Hexagonal Ti4AuC2S from first principles

Ti4AuC2S was derived from V4AuC2S (P-6m2) by replacing V by Ti.

r2SCAN: meta-GGA DFT (our DFT code), gave the structure
HSE06: hybrid DFT (our DFT code), at the r2SCAN geometry
PBEsol: plane-wave DFT (our DFT code), relaxed for itself

Computing times, on virtual CPUs of a shared Intel Xeon server
Method | k-points | One run
r2SCAN (our DFT code) | 14×14×3 | 87 s on 1 CPU
PBEsol (our DFT code) | 14×14×3 | 52 s on 1 CPU
OFR2 (VASP) | 14×14×3 | not given
r2SCAN+D3(BJ) (our DFT code) | 14×14×3 | 43 s on 1 CPU
HSE06 (our DFT code) | 11×11×3 | 97 s on 4 CPUs
One run is the wall time to compute the 8-atom cell from scratch, at fixed geometry with those k-points, plus any analysis of its bands, orbitals and charges, which differs between methods.

The formation energy's elemental references include diamond-cubic C and the S8 molecule. The resistivity is only the part that phonons cause in a perfect, ordered crystal, by the Boltzmann equation with harmonic phonons and no thermal expansion. In tests, half of 74 compounds measured 1.1 to 2 times r2SCAN's value, or 1.2 to 2.1 times PBEsol's, in part from their defects. A quarter measured more, carbides often several times as much, and a few about a third less than was computed. Spin-orbit coupling is left out, and can matter with Au: in tests with Ta, W, Re, Ir and Pt, leaving it out put the resistivity 4 to 36% low. The mean over directions is the inverse of the mean conductivity, and is near a polycrystal's value. HSE06 tends to make a metal's bands too wide and its moments too large, so a GGA is often nearer to measurement. The density of states is a broadened average over interpolated bands, and can be 20% or more from the value at the Fermi level itself.

Hexagonal, P-6m2 (No. 187), with a = 3.135 Å, c = 12.388 Å
C 2h (1/3, 2/3, 0.2687)
S 1b (0, 0, 1/2)
Ti 2i (2/3, 1/3, 0.3626), 2g (0, 0, 0.1787)
Au 1e (2/3, 1/3, 0)

At 0 K, r2SCAN finds no imaginary vibration in a supercell of 400 atoms.

Property | r2SCAN | HSE06 | PBEsol
Formation energy (eV/atom) | −1.114 | n/a | −1.054
Volume per atom (Å³) | 13.18 | n/a | 12.82
Resistivity from phonons at 300 K (mean over directions), in μΩ cm | 71.4 | n/a | 60.5
Bulk modulus (GPa) | n/a | n/a | 183
Density of states at E_F (states/eV per atom) | 0.60 | 0.46 | 0.59

It has no band gap in r2SCAN, and the states at the Fermi level are mainly Ti d. It has none in HSE06 either.